Relaxed structures: KTaO3

Biaxial strain was applied to KTaO3 in the (001) plane. Positive strain is tensile. Indices refer to the conventional cell of the ordered crystal (Pm-3m). The atoms and the rest of the lattice relaxed, so that the only stress is the imposed one.

KTaO3 (Pm-3m), relaxed in LDA (Quantum ESPRESSO):
{"group": "Pm-3m", "cell": {"a": 3.955}, "sites": [["K", "1b", 0.5, 0.5, 0.5], ["O", "3d", 0, 0, 0.5], ["Ta", "1a", 0, 0, 0]]}

KTaO3 (Pm-3m), relaxed in SCAN (GPAW):
{"group": "Pm-3m", "cell": {"a": 3.984}, "sites": [["K", "1b", 0.5, 0.5, 0.5], ["O", "3d", 0, 0, 0.5], ["Ta", "1a", 0, 0, 0]]}

KTaO3 (Pm-3m), -1.2% biaxial strain in the (001) plane, relaxed in PBEsol (VASP):
{"group": "P4/mmm", "cell": {"a": 3.942, "c": 4.007}, "sites": [["K", "1d", 0.5, 0.5, 0.5], ["O", "1b", 0, 0, 0.5], ["O", "2f", 0, 0.5, 0], ["Ta", "1a", 0, 0, 0]]}

KTaO3 (Pm-3m), -1.2% biaxial strain in the (001) plane, relaxed in SCAN (GPAW):
{"group": "P4/mmm", "cell": {"a": 3.935, "c": 4.002}, "sites": [["K", "1d", 0.5, 0.5, 0.5], ["O", "1b", 0, 0, 0.5], ["O", "2f", 0, 0.5, 0], ["Ta", "1a", 0, 0, 0]]}

KTaO3 (Pm-3m), -2.4% biaxial strain in the (001) plane, relaxed in PBEsol (VASP):
{"group": "P4/mmm", "cell": {"a": 3.894, "c": 4.025}, "sites": [["K", "1d", 0.5, 0.5, 0.5], ["O", "1b", 0, 0, 0.5], ["O", "2f", 0, 0.5, 0], ["Ta", "1a", 0, 0, 0]]}

KTaO3 (Pm-3m), -2.4% biaxial strain in the (001) plane, relaxed in SCAN (GPAW):
{"group": "P4/mmm", "cell": {"a": 3.887, "c": 4.021}, "sites": [["K", "1d", 0.5, 0.5, 0.5], ["O", "1b", 0, 0, 0.5], ["O", "2f", 0, 0.5, 0], ["Ta", "1a", 0, 0, 0]]}

KTaO3 (Pm-3m), -3.6% biaxial strain in the (001) plane, relaxed in PBEsol (VASP):
{"group": "P4/mmm", "cell": {"a": 3.846, "c": 4.044}, "sites": [["K", "1d", 0.5, 0.5, 0.5], ["O", "1b", 0, 0, 0.5], ["O", "2f", 0, 0.5, 0], ["Ta", "1a", 0, 0, 0]]}

KTaO3 (Pm-3m), -3.6% biaxial strain in the (001) plane, relaxed in LDA (Quantum ESPRESSO):
{"group": "P4/mmm", "cell": {"a": 3.813, "c": 4.006}, "sites": [["K", "1d", 0.5, 0.5, 0.5], ["O", "1b", 0, 0, 0.5], ["O", "2f", 0, 0.5, 0], ["Ta", "1a", 0, 0, 0]]}

KTaO3 (Pm-3m), -3.6% biaxial strain in the (001) plane, relaxed in SCAN (GPAW):
{"group": "P4/mmm", "cell": {"a": 3.84, "c": 4.041}, "sites": [["K", "1d", 0.5, 0.5, 0.5], ["O", "1b", 0, 0, 0.5], ["O", "2f", 0, 0.5, 0], ["Ta", "1a", 0, 0, 0]]}

KTaO3 (Pm-3m), -3.6% biaxial strain in the (001) plane, other dimensions held, relaxed in PBEsol (VASP):
{"group": "P4/mmm", "cell": {"a": 3.846, "c": 3.99}, "sites": [["K", "1d", 0.5, 0.5, 0.5], ["O", "1b", 0, 0, 0.5], ["O", "2f", 0, 0.5, 0], ["Ta", "1a", 0, 0, 0]]}

KTaO3 (Pm-3m), -3.6% biaxial strain in the (001) plane, other dimensions held, relaxed in SCAN (GPAW):
{"group": "P4/mmm", "cell": {"a": 3.84, "c": 3.983}, "sites": [["K", "1d", 0.5, 0.5, 0.5], ["O", "1b", 0, 0, 0.5], ["O", "2f", 0, 0.5, 0], ["Ta", "1a", 0, 0, 0]]}
